ScNaInHg (P4/nmm)

This crystal was built from SrCaIn2 (Fm-3m) by replacing Ca by Na, then making a 1 + 1 superlattice of In and Hg (001) planes, then replacing Sr by Sc.

Our DFT code relaxed the cell in PBE, with our DFT code's soft PAW datasets, plane waves to 420 eV, Gaussian smearing of 0.1 eV. A copy was also relaxed with the machine-learned potential PET-OMat-S, r2SCAN (our DFT code) and PBEsol (GPAW).

Computing times, on virtual CPUs of a shared Intel Xeon (Granite Rapids) server
Method | k-points | One run
PBE (our DFT code) | 7×7×5 | 13 s on 1 CPU
PBEsol (GPAW) | 7×7×5 | not given
r2SCAN (our DFT code) | 7×7×5 | 38 s on 1 CPU
PET-OMat-S | n/a | under 1 s on 1 CPU
One run is the wall time to compute the 8-atom cell from scratch, at fixed geometry with those k-points, plus any analysis of its bands, orbitals and charges, which differs between methods.

The density of states is a broadened average over interpolated bands, and can be 20% or more from the value at the Fermi level itself.

Property | PBE | PET-OMat-S | r2SCAN | PBEsol
Formation energy (eV/atom) | −0.243 | −0.247 | −0.314 | −0.285
Volume per atom (Å³) | 23.23 | 23.28 | 22.51 | 21.95
Bulk modulus (GPa) | n/a | 45 | n/a | n/a
Density of states at E_F (states/eV per atom) | 0.56 | n/a | 0.49 | 0.52
Highest phonon at Γ (cm⁻¹) | n/a | 203 | n/a | n/a

It has no band gap in PBE. Local-orbital rev-vdW-DF2 in the program CP2K has no result, as it failed a test of convergence.

At 0 K, local-orbital PBE in the program SIESTA finds no imaginary vibration at the zone centre.

The crystal is tetragonal, P4/nmm (No. 129, origin choice 1), with a = 5.033 Å, c = 7.335 Å. Its sites are Na 2c (1/2, 0, 0.242); Sc 2c (0, 1/2, 0.236); Hg 2a (0, 0, 0); In 2b (0, 0, 1/2).